Relaxed structures: W2MoS4Te2

A uniaxial stress strained W2MoS4Te2 along [010]. Positive strain is tensile. Indices refer to the conventional cell of the ordered crystal (Cm). The atoms and the rest of the lattice relaxed, so that the only stress is the imposed one.

W2MoS4Te2 (Cm), relaxed in r2SCAN+D3(BJ) (VASP):
{"group": "Cm", "cell": {"a": 17.003, "b": 3.289, "c": 6.813, "beta": 105.7}, "sites": [["Mo", "2a", 0.1683, 0.5, 0.0064], ["S", "2a", 0.0817, 0.5, 0.2376], ["S", "2a", 0.2486, 0, 0.2354], ["S", "2a", 0.3653, 0.5, 0.783], ["S", "2a", 0.4144, 0.5, 0.2511], ["Te", "2a", 0.0215, 0.5, 0.7213], ["Te", "2a", 0.1956, 0, 0.7157], ["W", "2a", 0.3372, 0, 0.0146], ["W", "2a", 0.4987, 0.5, 0.0166]]}

W2MoS4Te2 (Cm), relaxed in rev-vdW-DF2 (VASP):
{"group": "Cm", "cell": {"a": 17.005, "b": 3.292, "c": 6.805, "beta": 105.66}, "sites": [["Mo", "2a", 0.3318, 0, 0.9933], ["S", "2a", 0.0855, 0, 0.7462], ["S", "2a", 0.1349, 0, 0.2196], ["S", "2a", 0.2513, 0.5, 0.7621], ["S", "2a", 0.4179, 0, 0.7593], ["Te", "2a", 0.3047, 0.5, 0.2876], ["Te", "2a", 0.4788, 0, 0.282], ["W", "2a", 0.0011, 0, 0.9828], ["W", "2a", 0.1628, 0.5, 0.9853]]}

W2MoS4Te2 (Cm), -2% uniaxial strain along [010], relaxed in r2SCAN+D3(BJ) (VASP):
{"group": "Cm", "cell": {"a": 17.072, "b": 3.223, "c": 6.834, "beta": 105.41}, "sites": [["Mo", "2a", 0.332, 0, 0.9935], ["S", "2a", 0.0859, 0, 0.7485], ["S", "2a", 0.1342, 0, 0.2177], ["S", "2a", 0.2517, 0.5, 0.7642], ["S", "2a", 0.4186, 0, 0.7621], ["Te", "2a", 0.3037, 0.5, 0.2846], ["Te", "2a", 0.4777, 0, 0.279], ["W", "2a", 0.0017, 0, 0.9833], ["W", "2a", 0.1632, 0.5, 0.9854]]}

W2MoS4Te2 (Cm), -2% uniaxial strain along [010], relaxed in rev-vdW-DF2 (VASP):
{"group": "Cm", "cell": {"a": 17.072, "b": 3.226, "c": 6.828, "beta": 105.39}, "sites": [["Mo", "2a", 0.3321, 0, 0.9932], ["S", "2a", 0.0858, 0, 0.7459], ["S", "2a", 0.1343, 0, 0.2203], ["S", "2a", 0.2516, 0.5, 0.7617], ["S", "2a", 0.4181, 0, 0.759], ["Te", "2a", 0.304, 0.5, 0.2879], ["Te", "2a", 0.4781, 0, 0.2822], ["W", "2a", 0.0015, 0, 0.9827], ["W", "2a", 0.1632, 0.5, 0.9854]]}

W2MoS4Te2 (Cm), -1% uniaxial strain along [010], relaxed in r2SCAN+D3(BJ) (VASP):
{"group": "Cm", "cell": {"a": 17.038, "b": 3.256, "c": 6.825, "beta": 105.55}, "sites": [["Mo", "2a", 0.3319, 0, 0.9935], ["S", "2a", 0.0858, 0, 0.7487], ["S", "2a", 0.1345, 0, 0.2173], ["S", "2a", 0.2515, 0.5, 0.7644], ["S", "2a", 0.4184, 0, 0.7622], ["Te", "2a", 0.304, 0.5, 0.2844], ["Te", "2a", 0.4781, 0, 0.2788], ["W", "2a", 0.0015, 0, 0.9834], ["W", "2a", 0.163, 0.5, 0.9854]]}

W2MoS4Te2 (Cm), -1% uniaxial strain along [010], relaxed in rev-vdW-DF2 (VASP):
{"group": "Cm", "cell": {"a": 17.04, "b": 3.259, "c": 6.816, "beta": 105.52}, "sites": [["Mo", "2a", 0.3319, 0, 0.9932], ["S", "2a", 0.0856, 0, 0.7461], ["S", "2a", 0.1346, 0, 0.22], ["S", "2a", 0.2514, 0.5, 0.7619], ["S", "2a", 0.418, 0, 0.7592], ["Te", "2a", 0.3043, 0.5, 0.2877], ["Te", "2a", 0.4784, 0, 0.2821], ["W", "2a", 0.0013, 0, 0.9827], ["W", "2a", 0.163, 0.5, 0.9853]]}

W2MoS4Te2 (Cm), +1% uniaxial strain along [010], relaxed in r2SCAN+D3(BJ) (VASP):
{"group": "Cm", "cell": {"a": 16.966, "b": 3.321, "c": 6.806, "beta": 105.82}, "sites": [["Mo", "2a", 0.3316, 0, 0.9937], ["S", "2a", 0.0855, 0, 0.7491], ["S", "2a", 0.135, 0, 0.2166], ["S", "2a", 0.2512, 0.5, 0.765], ["S", "2a", 0.4182, 0, 0.7627], ["Te", "2a", 0.3047, 0.5, 0.2841], ["Te", "2a", 0.4788, 0, 0.2785], ["W", "2a", 0.0011, 0, 0.9834], ["W", "2a", 0.1626, 0.5, 0.9853]]}

W2MoS4Te2 (Cm), +1% uniaxial strain along [010], relaxed in rev-vdW-DF2 (VASP):
{"group": "Cm", "cell": {"a": 16.969, "b": 3.325, "c": 6.795, "beta": 105.78}, "sites": [["Mo", "2a", 0.3316, 0, 0.9933], ["S", "2a", 0.0854, 0, 0.7464], ["S", "2a", 0.1351, 0, 0.2192], ["S", "2a", 0.2512, 0.5, 0.7625], ["S", "2a", 0.4179, 0, 0.7596], ["Te", "2a", 0.305, 0.5, 0.2874], ["Te", "2a", 0.4791, 0, 0.2818], ["W", "2a", 0.0009, 0, 0.9828], ["W", "2a", 0.1626, 0.5, 0.9853]]}

W2MoS4Te2 (Cm), +2% uniaxial strain along [010], relaxed in r2SCAN+D3(BJ) (VASP):
{"group": "Cm", "cell": {"a": 16.928, "b": 3.354, "c": 6.797, "beta": 105.98}, "sites": [["Mo", "2a", 0.3314, 0, 0.9937], ["S", "2a", 0.0853, 0, 0.7492], ["S", "2a", 0.1353, 0, 0.2162], ["S", "2a", 0.251, 0.5, 0.7652], ["S", "2a", 0.4181, 0, 0.7628], ["Te", "2a", 0.305, 0.5, 0.284], ["Te", "2a", 0.4792, 0, 0.2784], ["W", "2a", 0.0009, 0, 0.9834], ["W", "2a", 0.1624, 0.5, 0.9853]]}

W2MoS4Te2 (Cm), +2% uniaxial strain along [010], relaxed in rev-vdW-DF2 (VASP):
{"group": "Cm", "cell": {"a": 16.932, "b": 3.358, "c": 6.784, "beta": 105.99}, "sites": [["Mo", "2a", 0.3314, 0, 0.9933], ["S", "2a", 0.0851, 0, 0.7465], ["S", "2a", 0.1355, 0, 0.219], ["S", "2a", 0.2509, 0.5, 0.7625], ["S", "2a", 0.4176, 0, 0.7596], ["Te", "2a", 0.3055, 0.5, 0.2874], ["Te", "2a", 0.4796, 0, 0.2819], ["W", "2a", 0.0007, 0, 0.9828], ["W", "2a", 0.1623, 0.5, 0.9852]]}

W2MoS4Te2 (Cm), +2% uniaxial strain along [010], other dimensions held, relaxed in r2SCAN+D3(BJ) (VASP):
{"group": "Cm", "cell": {"a": 17.003, "b": 3.354, "c": 6.815, "beta": 105.68}, "sites": [["Mo", "2a", 0.3315, 0, 0.9939], ["S", "2a", 0.0859, 0, 0.7502], ["S", "2a", 0.1346, 0, 0.215], ["S", "2a", 0.2517, 0.5, 0.7667], ["S", "2a", 0.4187, 0, 0.7641], ["Te", "2a", 0.3042, 0.5, 0.2826], ["Te", "2a", 0.4785, 0, 0.277], ["W", "2a", 0.0011, 0, 0.9834], ["W", "2a", 0.1624, 0.5, 0.9853]]}

W2MoS4Te2 (Cm), +2% uniaxial strain along [010], other dimensions held, relaxed in rev-vdW-DF2 (VASP):
{"group": "Cm", "cell": {"a": 17.005, "b": 3.358, "c": 6.805, "beta": 105.66}, "sites": [["Mo", "2a", 0.3315, 0, 0.9936], ["S", "2a", 0.0858, 0, 0.7476], ["S", "2a", 0.1348, 0, 0.2176], ["S", "2a", 0.2516, 0.5, 0.7642], ["S", "2a", 0.4183, 0, 0.7611], ["Te", "2a", 0.3046, 0.5, 0.2859], ["Te", "2a", 0.4789, 0, 0.2803], ["W", "2a", 0.0009, 0, 0.9828], ["W", "2a", 0.1624, 0.5, 0.9852]]}
